Relaxed structures: Zn2BiSbO6

One point defect at a time was put into Zn2BiSbO6: Zn vacancy; Zn-on-Sb antisite. The perfect cell has 40 atoms. Its lattice was held, and the atoms relaxed.

Zn2BiSbO6 (R-3), relaxed in N12 (VASP):
{"group": "R-3", "cell": {"a": 5.307, "c": 15.966}, "sites": [["Bi", "3a", 0, 0, 0], ["O", "18f", 0.0093, 0.6477, 0.234], ["Sb", "3b", 0, 0, 0.5], ["Zn", "6c", 0, 0, 0.1988]]}

Zn2BiSbO6 (R-3), relaxed in r2SCAN+D3(BJ)-ATM (our DFT code):
{"group": "R-3", "cell": {"a": 5.317, "c": 15.965}, "sites": [["Bi", "3b", 0, 0, 0.5], ["O", "18f", 0.0105, 0.3607, 0.7346], ["Sb", "3a", 0, 0, 0], ["Zn", "6c", 0, 0, 0.2996]]}

A neutral Zn vacancy in Zn2BiSbO6 (R-3), 40-atom cell, relaxed in r2SCAN (our DFT code):
{"group": "R3", "cell": {"a": 10.648, "c": 16.034}, "sites": [["Bi", "3a", 0, 0, 0.9786], ["Bi", "9b", 0.1642, 0.3344, 0.326], ["O", "9b", 0.0078, 0.3367, 0.9059], ["O", "9b", 0.0131, 0.6533, 0.4236], ["O", "9b", 0.0197, 0.8345, 0.9049], ["O", "9b", 0.1401, 0.4591, 0.435], ["O", "9b", 0.1558, 0.0008, 0.4062], ["O", "9b", 0.157, 0.6702, 0.8972], ["O", "9b", 0.1653, 0.1521, 0.5425], ["O", "9b", 0.1666, 0.0091, 0.1012], ["Sb", "3a", 0, 0, 0.4764], ["Sb", "9b", 0.001, 0.495, 0.4974], ["Zn", "3a", 0, 0, 0.1839], ["Zn", "9b", 0.1599, 0.8257, 0.1197], ["Zn", "9b", 0.1681, 0.8272, 0.5252]]}

A neutral Zn vacancy in Zn2BiSbO6 (R-3), 40-atom cell, relaxed in PBEsol (our DFT code):
{"group": "R3", "cell": {"a": 10.649, "c": 16.036}, "sites": [["Bi", "3a", 0, 0, 0.9797], ["Bi", "9b", 0.0001, 0.4981, 0.9934], ["O", "9b", 0.0076, 0.3396, 0.9031], ["O", "9b", 0.0103, 0.6902, 0.7566], ["O", "9b", 0.0194, 0.8331, 0.9056], ["O", "9b", 0.1427, 0.4614, 0.434], ["O", "9b", 0.1566, 0.6681, 0.8951], ["O", "9b", 0.157, 0.0017, 0.4082], ["O", "9b", 0.166, 0.01, 0.0983], ["O", "9b", 0.1662, 0.1533, 0.5453], ["Sb", "3a", 0, 0, 0.4787], ["Sb", "9b", 0.0015, 0.4959, 0.4962], ["Zn", "3a", 0, 0, 0.1817], ["Zn", "9b", 0.0001, 0.5058, 0.7904], ["Zn", "9b", 0.1685, 0.8274, 0.5246]]}

A neutral Zn vacancy in Zn2BiSbO6 (R-3), 40-atom cell, relaxed in N12 (VASP):
{"group": "R3", "cell": {"a": 10.613, "c": 15.966}, "sites": [["Bi", "3a", 0, 0, 0.9797], ["Bi", "9b", 0.1644, 0.3339, 0.3267], ["O", "9b", 0.001, 0.156, 0.4112], ["O", "9b", 0.0089, 0.69, 0.7577], ["O", "9b", 0.0099, 0.3411, 0.9016], ["O", "9b", 0.0204, 0.8351, 0.904], ["O", "9b", 0.1398, 0.4609, 0.433], ["O", "9b", 0.1551, 0.6685, 0.894], ["O", "9b", 0.1648, 0.1523, 0.547], ["O", "9b", 0.1673, 0.012, 0.0978], ["Sb", "3a", 0, 0, 0.4808], ["Sb", "9b", 0.0014, 0.4965, 0.4956], ["Zn", "3a", 0, 0, 0.1824], ["Zn", "9b", 0.0003, 0.505, 0.7902], ["Zn", "9b", 0.1688, 0.8277, 0.5245]]}

A neutral Zn vacancy in Zn2BiSbO6 (R-3), 40-atom cell, relaxed in r2SCAN+D3(BJ)-ATM (our DFT code):
{"group": "R3", "cell": {"a": 10.633, "c": 15.965}, "sites": [["Bi", "3a", 0, 0, 0.9795], ["Bi", "9b", 0.1654, 0.3356, 0.3257], ["O", "9b", 0.008, 0.337, 0.9057], ["O", "9b", 0.013, 0.6536, 0.4233], ["O", "9b", 0.0197, 0.8339, 0.9055], ["O", "9b", 0.141, 0.4605, 0.4348], ["O", "9b", 0.1556, 0, 0.4065], ["O", "9b", 0.1568, 0.6701, 0.8973], ["O", "9b", 0.1652, 0.1521, 0.5433], ["O", "9b", 0.1668, 0.0096, 0.1004], ["Sb", "3a", 0, 0, 0.4767], ["Sb", "9b", 0.0011, 0.4953, 0.4973], ["Zn", "3a", 0, 0, 0.1848], ["Zn", "9b", 0.1603, 0.8262, 0.1189], ["Zn", "9b", 0.1683, 0.8273, 0.5253]]}

A neutral Zn-on-Sb antisite in Zn2BiSbO6 (R-3), 40-atom cell, relaxed in r2SCAN (our DFT code):
{"group": "R-3", "cell": {"a": 10.648, "c": 16.034}, "sites": [["Bi", "3b", 0, 0, 0.5], ["Bi", "9d", 0, 0.5, 0.5], ["O", "18f", 0.0009, 0.6542, 0.926], ["O", "18f", 0.0066, 0.8393, 0.3955], ["O", "18f", 0.0099, 0.1828, 0.2598], ["O", "18f", 0.0324, 0.1833, 0.934], ["Sb", "9e", 0, 0.5, 0], ["Zn", "3a", 0, 0, 0], ["Zn", "6c", 0, 0, 0.2989], ["Zn", "18f", 0.0157, 0.509, 0.7022]]}

A neutral Zn-on-Sb antisite in Zn2BiSbO6 (R-3), 40-atom cell, relaxed in PBEsol (our DFT code):
{"group": "R-3", "cell": {"a": 10.649, "c": 16.036}, "sites": [["Bi", "3b", 0, 0, 0.5], ["Bi", "9d", 0, 0.5, 0.5], ["O", "18f", 0.001, 0.655, 0.9258], ["O", "18f", 0.0056, 0.8395, 0.3957], ["O", "18f", 0.0089, 0.1818, 0.2598], ["O", "18f", 0.0321, 0.1832, 0.9345], ["Sb", "9e", 0, 0.5, 0], ["Zn", "3a", 0, 0, 0], ["Zn", "6c", 0, 0, 0.3002], ["Zn", "18f", 0.0156, 0.5089, 0.701]]}

A neutral Zn-on-Sb antisite in Zn2BiSbO6 (R-3), 40-atom cell, relaxed in N12 (VASP):
{"group": "R-3", "cell": {"a": 10.613, "c": 15.966}, "sites": [["Bi", "3b", 0, 0, 0.5], ["Bi", "9d", 0, 0.5, 0.5], ["O", "18f", 0.0026, 0.6553, 0.9269], ["O", "18f", 0.0079, 0.8405, 0.3958], ["O", "18f", 0.009, 0.1828, 0.2609], ["O", "18f", 0.0316, 0.1834, 0.9339], ["Sb", "9e", 0, 0.5, 0], ["Zn", "3a", 0, 0, 0], ["Zn", "6c", 0, 0, 0.3], ["Zn", "18f", 0.0142, 0.5083, 0.701]]}

A neutral Zn-on-Sb antisite in Zn2BiSbO6 (R-3), 40-atom cell, relaxed in r2SCAN+D3(BJ)-ATM (our DFT code):
{"group": "R-3", "cell": {"a": 10.633, "c": 15.965}, "sites": [["Bi", "3b", 0, 0, 0.5], ["Bi", "9d", 0, 0.5, 0.5], ["O", "18f", 0.0005, 0.6536, 0.9255], ["O", "18f", 0.0063, 0.8391, 0.3955], ["O", "18f", 0.0103, 0.1829, 0.2593], ["O", "18f", 0.0325, 0.1831, 0.934], ["Sb", "9e", 0, 0.5, 0], ["Zn", "3a", 0, 0, 0], ["Zn", "6c", 0, 0, 0.2983], ["Zn", "18f", 0.0161, 0.5091, 0.703]]}
